Trigonal YCoO3 from first principles

YCoO3 was modelled from TiFeO3 (Cmcm) by relaxing it anew from a structure of space group R3c, then replacing Ti by Y, then replacing Fe by Co.

We optimised the atoms and lattice with plane-wave PBE in VASP, keeping the symmetry. We then ran PBEsol+U (Quantum ESPRESSO; U = 4.5 eV on Co 3d and 4.5 eV on Fe 3d with atomic projectors) on the result. For comparison we relaxed it with the machine-learned potential SevenNet-0.

Computing times, on virtual CPUs of a shared server
Method | k-points | One run
PBE (VASP) | 7×7×7 | not given
PBEsol+U (Quantum ESPRESSO) | 7×7×7 | 3.3 min on 2 CPUs
SCAN (GPAW) | 7×7×7 | not given
SevenNet-0 | n/a | under 1 s on 1 CPU
One run is the wall time to compute the 10-atom cell from scratch, at fixed geometry with those k-points, plus any analysis of its bands, orbitals and charges, which differs between methods.

The properties listed below are for a state with no moment on Co.

The crystal is trigonal (R3c). Its primitive cell in POSCAR format:
YCoO3
1.0
2.6915 1.5539 4.162
-2.6915 1.5539 4.162
0 -3.1079 4.162
O Y Co
6 2 2
Direct
0.657 0.2317 0.8354
0.2317 0.8354 0.657
0.8354 0.657 0.2317
0.3354 0.7318 0.1569
0.1569 0.3354 0.7318
0.7318 0.1569 0.3354
0.2554 0.2554 0.2554
0.7554 0.7554 0.7554
0.9975 0.9975 0.9975
0.4975 0.4975 0.4975

Y has 6 O at 2.22 to 2.48 Å; Co has 6 O at 1.93 to 1.94 Å.

Band gap (eV): PBE gives 0.34, PBEsol+U gives 1.34
Formation energy (eV/atom): PBE gives −2.263
Volume per atom (Å³): PBE gives 10.44, SevenNet-0 gives 11.29
Bulk modulus (GPa): SevenNet-0 gives 38

In PBE the gap is nearly direct; the valence edge is mainly Co d; the conduction edge is mainly Co d.

A sample of this composition has been made, with a cell that fits Pnma (Mehta et al., 1997).

At 0 K, SevenNet-0 finds it unstable, with imaginary vibration at the zone centre (down to 31i cm⁻¹).